Relaxed structures: AgSn2

In AgSn2, one Sn atom in 16 was replaced by Al, Ga or In. All runs used one cell of 24 atoms, in which the atoms and the lattice relaxed.

AgSn2 (Fm-3m), relaxed in r2SCAN (our DFT code):
{"group": "Fm-3m", "cell": {"a": 6.739}, "sites": [["Ag", "4a", 0, 0, 0], ["Sn", "8c", 0.25, 0.25, 0.25]]}

AgSn2 (Fm-3m), relaxed in PBE+rVV10L (VASP):
{"group": "Fm-3m", "cell": {"a": 6.761}, "sites": [["Ag", "4a", 0, 0, 0], ["Sn", "8c", 0.25, 0.25, 0.25]]}

Al substituting for Sn in AgSn2 (Fm-3m), 1 in 16, relaxed in r2SCAN (our DFT code):
{"group": "F-43m", "cell": {"a": 13.405}, "sites": [["Ag", "16e", 0.1247, 0.1247, 0.1247], ["Ag", "16e", 0.1306, 0.1306, 0.6306], ["Al", "4d", 0.25, 0.25, 0.75], ["Sn", "4a", 0, 0, 0], ["Sn", "4b", 0, 0, 0.5], ["Sn", "4c", 0.25, 0.25, 0.25], ["Sn", "24f", 0, 0, 0.252], ["Sn", "24g", 0.0025, 0.25, 0.75]]}

Al substituting for Sn in AgSn2 (Fm-3m), 1 in 16, relaxed in PBEsol (our DFT code):
{"group": "F-43m", "cell": {"a": 13.295}, "sites": [["Ag", "16e", 0.1249, 0.1249, 0.1249], ["Ag", "16e", 0.1299, 0.1299, 0.6299], ["Al", "4d", 0.25, 0.25, 0.75], ["Sn", "4a", 0, 0, 0], ["Sn", "4b", 0, 0, 0.5], ["Sn", "4c", 0.25, 0.25, 0.25], ["Sn", "24f", 0, 0, 0.2517], ["Sn", "24g", 0.0025, 0.25, 0.75]]}

Ga substituting for Sn in AgSn2 (Fm-3m), 1 in 16, relaxed in r2SCAN (our DFT code):
{"group": "F-43m", "cell": {"a": 13.414}, "sites": [["Ag", "16e", 0.1253, 0.1253, 0.1253], ["Ag", "16e", 0.1285, 0.1285, 0.6285], ["Ga", "4d", 0.25, 0.25, 0.75], ["Sn", "4a", 0, 0, 0], ["Sn", "4b", 0, 0, 0.5], ["Sn", "4c", 0.25, 0.25, 0.25], ["Sn", "24f", 0, 0, 0.2511], ["Sn", "24g", 0.0025, 0.25, 0.75]]}

Ga substituting for Sn in AgSn2 (Fm-3m), 1 in 16, relaxed in PBEsol (our DFT code):
{"group": "F-43m", "cell": {"a": 13.304}, "sites": [["Ag", "16e", 0.1254, 0.1254, 0.1254], ["Ag", "16e", 0.128, 0.128, 0.628], ["Ga", "4d", 0.25, 0.25, 0.75], ["Sn", "4a", 0, 0, 0], ["Sn", "4b", 0, 0, 0.5], ["Sn", "4c", 0.25, 0.25, 0.25], ["Sn", "24f", 0, 0, 0.2508], ["Sn", "24g", 0.0028, 0.25, 0.75]]}

In substituting for Sn in AgSn2 (Fm-3m), 1 in 16, relaxed in r2SCAN (our DFT code):
{"group": "F-43m", "cell": {"a": 13.461}, "sites": [["Ag", "16e", 0.1251, 0.1251, 0.1251], ["Ag", "16e", 0.1253, 0.1253, 0.6253], ["In", "4d", 0.25, 0.25, 0.75], ["Sn", "4a", 0, 0, 0], ["Sn", "4b", 0, 0, 0.5], ["Sn", "4c", 0.25, 0.25, 0.25], ["Sn", "24f", 0, 0, 0.2503], ["Sn", "24g", 0.0011, 0.25, 0.75]]}

In substituting for Sn in AgSn2 (Fm-3m), 1 in 16, relaxed in PBEsol (our DFT code):
{"group": "F-43m", "cell": {"a": 13.35}, "sites": [["Ag", "16e", 0.1251, 0.1251, 0.6251], ["Ag", "16e", 0.1252, 0.1252, 0.1252], ["In", "4d", 0.25, 0.25, 0.75], ["Sn", "4a", 0, 0, 0], ["Sn", "4b", 0, 0, 0.5], ["Sn", "4c", 0.25, 0.25, 0.25], ["Sn", "24f", 0, 0, 0.2501], ["Sn", "24g", 0.0012, 0.25, 0.75]]}

In substituting for Sn in AgSn2 (Fm-3m), 1 in 16, relaxed in PBE+rVV10L (VASP):
{"group": "F-43m", "cell": {"a": 13.506}, "sites": [["Ag", "16e", 0.125, 0.125, 0.625], ["Ag", "16e", 0.1252, 0.1252, 0.1252], ["In", "4d", 0.25, 0.25, 0.75], ["Sn", "4a", 0, 0, 0], ["Sn", "4b", 0, 0, 0.5], ["Sn", "4c", 0.25, 0.25, 0.25], ["Sn", "24f", 0, 0, 0.25], ["Sn", "24g", 0.0012, 0.25, 0.75]]}
